BaZrTiO5 (C2/c)

BaZrTiO5 was modelled from BaZrGeO5 (C2/c) by replacing Ge by Ti.

Method
The geometry is from r2SCAN (VASP, 520 eV cutoff) under symmetry constraints. Single-point runs followed with the hybrid HSE06 (VASP). Values from PBEsol (VASP) follow a separate relaxation.

Computing times, on virtual CPUs of a shared AMD EPYC server
Method | k-points | One run
r2SCAN (VASP) | 5×5×4 | 4.9 min on 12 CPUs
PBEsol (VASP) | 5×5×4 | 2.9 min on 8 CPUs
HSE06 (VASP) | 3×3×2 | 10 min on 16 CPUs
N12-SX (VASP) | 3×3×2 | 11 min on 16 CPUs
One run is the wall time to compute the 16-atom cell from scratch, at fixed geometry with those k-points, plus any analysis of its bands, orbitals and charges, which differs between methods.

Optical values are for the mean permittivity over polarisations, from direct transitions, broadened by 0.1 eV or more, and lack excitons, local fields and phonons. They have a k-mesh of their own (8×8×6), which can leave them a few per cent off. For HSE06 they come from the transitions of r2SCAN, all moved by the difference between the direct gaps, which can jump by a few tenths of an eV where that gap changes its k-point or its bands. The onset of absorption is not the band gap. In tests on known crystals, it was typically 23% too low in PBEsol and 8% too low in r2SCAN, but 9% too high with the hybrid HSE06. In tests on transparent crystals, the index at 589 nm was typically 11% too high in PBEsol and 6% too high in r2SCAN, and 3 or 4% off with the hybrid HSE06.

Structure
The crystal is monoclinic (C2/c). Its primitive cell in extended XYZ format, in Å:
16
Lattice="3.6346 -4.8564 0.0028 3.6346 4.8564 0.0028 -3.1185 0 7.0615" pbc="T T T"
O 1.296 -4.238 5.299
O 2.855 4.238 1.768
O 3.981 -2.877 0.759
O 0.17 2.877 6.308
O 1.729 -2.877 2.777
O 2.421 2.877 4.29
O 3.779 -0.696 2.853
O 0.372 0.696 4.214
O 1.931 -0.696 0.683
O 2.22 0.696 6.384
Ti 1.296 1.825 5.299
Ti 2.855 -1.825 1.768
Zr -1.559 0 3.531
Zr 0 0 0
Ba 1.296 -1.664 5.299
Ba 2.855 1.664 1.768

Properties
Band gap (eV): r2SCAN gives 4.01, HSE06 gives 5.20, PBEsol gives 3.50
Formation energy (eV/atom): r2SCAN gives −3.537, PBEsol gives −3.319
Volume per atom (Å³): r2SCAN gives 15.59, PBEsol gives 15.34
Onset of strong absorption (10 per μm), in eV: r2SCAN gives 4.62, HSE06 gives 5.75, PBEsol gives 4.15
Reflectance at 589 nm (%): r2SCAN gives 12.5, HSE06 gives 10.7, PBEsol gives 14.6
Refractive index at 589 nm: r2SCAN gives 2.09, HSE06 gives 1.97, PBEsol gives 2.23

In r2SCAN the gap is direct; the valence edge is mainly O p; the conduction edge is mainly Ti d and Zr d.

Stability
At 0 K, the machine-learned potential MACE-MPA-0 finds no imaginary vibration in a supercell of 64 atoms.